Relaxed structures: LiRuO3

In LiRuO3, every O atom was replaced by S or Se. Each began in the structure of LiRuO3, and the atoms and the lattice relaxed within its symmetry.

LiRuO3 (R-3), unstable to distortion according to a learned potential, relaxed in PBEsol (VASP):
{"group": "R-3", "cell": {"a": 5.156, "c": 13.677}, "sites": [["Li", "6c", 0, 0, 0.1335], ["O", "18f", 0.0084, 0.6298, 0.9242], ["Ru", "6c", 0, 0, 0.3373]]}

LiRuO3 (R-3), unstable to distortion according to a learned potential, relaxed in vdW-DF3-opt2 (Quantum ESPRESSO):
{"group": "R-3", "cell": {"a": 5.173, "c": 13.683}, "sites": [["Li", "6c", 0, 0, 0.1334], ["O", "18f", 0.0086, 0.3769, 0.9234], ["Ru", "6c", 0, 0, 0.3375]]}

LiRuS3 (R-3), relaxed in PBEsol (VASP):
{"group": "R-3", "cell": {"a": 6.243, "c": 14.643}, "sites": [["Li", "6c", 0, 0, 0.131], ["Ru", "6c", 0, 0, 0.3296], ["S", "18f", 0.005, 0.3889, 0.0871]]}

LiRuS3 (R-3), relaxed in vdW-DF3-opt2 (Quantum ESPRESSO):
{"group": "R-3", "cell": {"a": 6.253, "c": 14.969}, "sites": [["Li", "6c", 0, 0, 0.1337], ["Ru", "6c", 0, 0, 0.3299], ["S", "18f", 0.0045, 0.3824, 0.0859]]}

LiRuSe3 (R-3), relaxed in PBEsol (VASP):
{"group": "R-3", "cell": {"a": 6.589, "c": 15.205}, "sites": [["Li", "6c", 0, 0, 0.1345], ["Ru", "6c", 0, 0, 0.3282], ["Se", "18f", 0.0075, 0.3855, 0.0876]]}

LiRuSe3 (R-3), relaxed in vdW-DF3-opt2 (Quantum ESPRESSO):
{"group": "R-3", "cell": {"a": 6.594, "c": 15.533}, "sites": [["Li", "6c", 0, 0, 0.1379], ["Ru", "6c", 0, 0, 0.3284], ["Se", "18f", 0.0073, 0.3783, 0.0862]]}
